Computed properties of SrAg2IrF8 (P2/m)

This crystal was derived from BaAg2IrF8 (P2/m) by replacing Ba by Sr.

Method
Structure relaxed by r2SCAN in the program VASP. Also run on that structure: optPBE-vdW (VASP). Relaxed separately: PBEsol (VASP) and the machine-learned potential SevenNet-l3i5.

Computing times, on virtual CPUs of a shared Intel Xeon server
Method | k-points | One run
r2SCAN (VASP) | 7×4×6 | not given
r2SCAN (GPAW) | 7×4×6 | 11 min on 8 CPUs
PBEsol (VASP) | 7×4×6 | not given
optPBE-vdW (VASP) | 7×4×6 | not given
HSE06 (VASP) | 4×2×3 | not given
SevenNet-l3i5 | n/a | under 1 s on 1 CPU
One run is the wall time to compute the 12-atom cell from scratch, at fixed geometry with those k-points, plus any analysis of its bands, orbitals and charges, which differs between methods.

r2SCAN often misses the gap of magnetic compounds like this one. optPBE-vdW is a nonlocal van der Waals functional whose exchange was fitted to molecular dimers. The density of states is a broadened average over interpolated bands, and can be 20% or more from the value at the Fermi level itself. The spins were started parallel, and another order may lie lower.

Structure
The crystal is monoclinic (P2/m). Its primitive cell in POSCAR format:
SrAg2IrF8
1.0
0 -0.5263 4.199
7.4799 0 0
0 5.5239 0.0467
F Ag Sr Ir
8 2 1 1
Direct
0.0162 0 0.7487
0.9838 0 0.2513
0.1009 0.5 0.2829
0.8991 0.5 0.7171
0.4208 0.2954 0.7169
0.5792 0.7046 0.2831
0.5792 0.2954 0.2831
0.4208 0.7046 0.7169
0 0.2526 0
0 0.7474 0
0.5 0 0.5
0.5 0.5 0.5

Stability
At 0 K, SevenNet-l3i5 finds it unstable, with imaginary vibration at the zone centre (down to 45i cm⁻¹).

Properties
Property | r2SCAN | PBEsol | SevenNet-l3i5 | optPBE-vdW
Formation energy (eV/atom) | −2.140 | −1.876 | −1.961 | n/a
Spin moment per atom (μB) | 0.08 | 0.08 | n/a | 0.08
Volume per atom (Å³) | 14.47 | 14.36 | 16.44 | n/a
Bulk modulus (GPa) | n/a | n/a | 25 | n/a
Density of states within 0.4 eV of E_F (states/eV per atom) | 0.40 | 0.50 | n/a | 0.51

It has no band gap in r2SCAN, and the states at the Fermi level are mainly Ir d, Ag d and F p.